Computed properties of InAu2ZnAl (P3m1)

InAu2ZnAl was modelled from MgAu2ZnAl (P3m1) by replacing Mg by In.

Method
We optimised the atoms and lattice with plane-wave r2SCAN in our DFT code, keeping the symmetry. For comparison we relaxed it with the hybrid HSE06 (our DFT code).

Computing times, on virtual CPUs of a shared AMD EPYC server
Method | k-points | One run
r2SCAN (our DFT code) | 10×10×8 | 67 s on 1 CPU
LAK (VASP) | 10×10×8 | not given
HSE06 (our DFT code) | 8×8×7 | 74 s on 4 CPUs
One run is the wall time to compute the 5-atom cell from scratch, at fixed geometry with those k-points, plus any analysis of its bands, orbitals and charges, which differs between methods.

A machine-learned potential finds that this structure, once disturbed, distorts and gains at least 15 meV per atom. The plasma energy is the unscreened one, from the bands' slopes on the Fermi surface, which was sampled on a fine grid of its own, and not on the k-mesh. It is not the plasmon's energy, which is shifted by transitions between bands. Among metals that have been measured, Drude fits to optical data mostly come within 10% of such values for simple and noble metals. They are up to about 40% lower for transition metals and their compounds, and lower still for strongly correlated ones. The mean over directions is a root mean square. Spin-orbit coupling can matter with Au: in tests on metals with 5d elements, it lowered the plasma energy by 5% typically and 17% at most. The product ρλ of resistivity and mean free path follows from the Fermi surface alone, which was sampled on a fine grid of its own, and not on the k-mesh. It assumes one mean free path λ for all electrons, and gives neither ρ nor λ by itself. The smaller it is, the less resistivity a thin film's or wire's surfaces add. As a guide to real films it is rough: among metals that have been measured, fits to resistivity against thickness match it for some, and are larger for most, at times tenfold. The mean over directions is a harmonic one. Spin-orbit coupling can matter with Au: in tests on W and Pt, it raised ρλ by 10 to 25%. HSE06 tends to make a metal's bands too wide and its moments too large, so a GGA is often nearer to measurement.

Structure
{"space_group": "P3m1 (No. 156)", "abc_angstrom": [4.424, 4.424, 5.68], "angles": [90, 90, 120], "sites": [["In", "1a", 0, 0, 0.0067], ["Al", "1c", 0.6667, 0.3333, 0.3449], ["Zn", "1b", 0.3333, 0.6667, 0.678], ["Au", "1b", 0.3333, 0.6667, 0.2272], ["Au", "1c", 0.6667, 0.3333, 0.7869]]}

Properties
Property | Method and value
Formation energy (eV/atom) | r2SCAN gives −0.251, HSE06 gives −0.237
Volume per atom (Å³) | r2SCAN gives 19.26, HSE06 gives 19.33
Drude plasma energy (mean over directions), in eV | r2SCAN gives 7.42
Resistivity times mean free path, ρλ (mean over directions), in 10⁻¹⁶ Ω m² | r2SCAN gives 11.5

It has no band gap in r2SCAN. It has none in HSE06 either.

Stability
At 0 K, PBEsol in our DFT code finds no imaginary vibration at the zone centre.